Relaxed structures: TiN

In TiN at 9 GPa, every Ti atom was replaced by V, Zr or Nb. Each began in the structure of TiN, and the atoms and the lattice relaxed at 9 GPa within its symmetry.

VN (Fm-3m), at 9 GPa, relaxed in PBEsol (Quantum ESPRESSO):
{"group": "Fm-3m", "cell": {"a": 4.039}, "sites": [["N", "4b", 0, 0, 0.5], ["V", "4a", 0, 0, 0]]}

ZrN (Fm-3m), at 9 GPa, relaxed in PBEsol (Quantum ESPRESSO):
{"group": "Fm-3m", "cell": {"a": 4.504}, "sites": [["N", "4b", 0, 0, 0.5], ["Zr", "4a", 0, 0, 0]]}

NbN (Fm-3m), at 9 GPa, relaxed in PBEsol (Quantum ESPRESSO):
{"group": "Fm-3m", "cell": {"a": 4.341}, "sites": [["N", "4b", 0, 0, 0.5], ["Nb", "4a", 0, 0, 0]]}
